Monoclinic Mg2ZnSSeTe from first principles

Mg2ZnSSeTe was derived from Hg3SSeTe (Imm2; itself made from HgTe by substitution) by replacing Hg by Mg, then replacing 33.3% of the Mg by Zn in an ordered pattern.

HSE06: hybrid DFT (our DFT code), gave the structure
r2SCAN: meta-GGA DFT (our DFT code), relaxed for itself
MACE-MPA-0: machine-learned potential, relaxed for itself

Computing times, on virtual CPUs of a shared AMD EPYC server
Method | k-points | One run
HSE06 (our DFT code) | 3×3×3 | 77 s on 2 CPUs
r2SCAN (our DFT code) | 5×4×5 | 2.3 min on 1 CPU
mBEEF (VASP) | 5×4×5 | not given
MACE-MPA-0 | n/a | under 1 s on 1 CPU
One run is the wall time to compute the 12-atom cell from scratch, at fixed geometry with those k-points, plus any analysis of its bands, orbitals and charges, which differs between methods. Semilocal runs correct the energies, forces and stresses of HSE06 (our DFT code) for a coarse k-mesh, and a single run's time leaves them out.

Spin-orbit coupling is left out of the properties listed below, though the crystal holds Te. The formation energy's elemental references include the S8 molecule. The HSE06 k-mesh is coarse, which can put its gap about 0.05 eV off.

data_Mg2ZnSSeTe
_symmetry_space_group_name_H-M 'C2'
_symmetry_Int_Tables_number 5
_cell_length_a 5.976
_cell_length_b 17.563
_cell_length_c 5.96
_cell_angle_alpha 90
_cell_angle_beta 90.11
_cell_angle_gamma 90
loop_
_atom_site_label
_atom_site_fract_x
_atom_site_fract_y
_atom_site_fract_z
S1 0.2585 0.247 0.2608
Se1 0.2591 0.5889 0.2386
Te1 0.2428 0.9136 0.25
Zn1 0 0.0054 0
Mg1 0 0.5115 0.5
Mg2 0 0.6736 0
Mg3 0 0.1723 0.5
Zn2 0 0.822 0.5
Mg4 0 0.3161 0

At 0 K, HSE06 finds no imaginary vibration at the zone centre. Its HSE06 energy of mixing from Mg3SSeTe and Zn3SSeTe in the Imm2 structure is −4 meV/atom.

Property | Method and value
Band gap (eV) | HSE06 gives 2.61, r2SCAN gives 2.30
Formation energy (eV/atom) | HSE06 gives −1.138, r2SCAN gives −1.166, MACE-MPA-0 gives −0.993
Volume per atom (Å³) | HSE06 gives 26.06, r2SCAN gives 25.90, MACE-MPA-0 gives 26.88
Bulk modulus (GPa) | MACE-MPA-0 gives 47

In HSE06 the gap is nearly direct in this ordered cell.